Crystal record: LiPd2H (Fd-3m)

LiPd2H was modelled from CsPd2H (Fd-3m) by replacing Cs by Li.

We optimised the atoms and lattice with plane-wave r2SCAN in VASP, keeping the symmetry. For comparison we relaxed it with PBEsol (Quantum ESPRESSO), the machine-learned potential MACE-MPA-0 and mBEEF (VASP).

Computing times, on virtual CPUs of a shared Intel Xeon server
Method | k-points | One run
r2SCAN (VASP) | 7×7×7 | not given
PBEsol (Quantum ESPRESSO) | 7×7×7 | 2.7 min on 1 CPU
rSCAN (GPAW) | 7×7×7 | not given
mBEEF (VASP) | 7×7×7 | not given
MACE-MPA-0 | n/a | under 1 s on 1 CPU
One run is the wall time to compute the 8-atom cell from scratch, at fixed geometry with those k-points, plus any analysis of its bands, orbitals and charges, which differs between methods.

A machine-learned potential finds that this structure, once disturbed, distorts and gains at least 150 meV per atom. mBEEF is a meta-GGA that was fitted to molecules, solids and adsorption together.

The crystal is cubic, Fd-3m (No. 227, origin choice 1), with a = 7.853 Å. Its sites are H 8b (0, 0, 1/2); Pd 16d (0.125, 0.125, 0.625); Li 8a (0, 0, 0).

Property | r2SCAN | PBEsol | MACE-MPA-0 | mBEEF
Formation energy (eV/atom) | −0.139 | −0.116 | −0.142 | −0.175
Volume per atom (Å³) | 15.13 | 14.86 | 15.61 | 14.73
Bulk modulus (GPa) | n/a | 84 | 62 | n/a
Shear modulus (GPa) | n/a | 13 | 6 | n/a
Debye temperature from elasticity (K) | n/a | 196 | 138 | n/a
Highest TO phonon at Γ (cm⁻¹) | n/a | 1463 | 1256 | n/a

It has no band gap in r2SCAN.

At 0 K, PBEsol finds it unstable, with imaginary vibration at the zone centre (down to 39i cm⁻¹).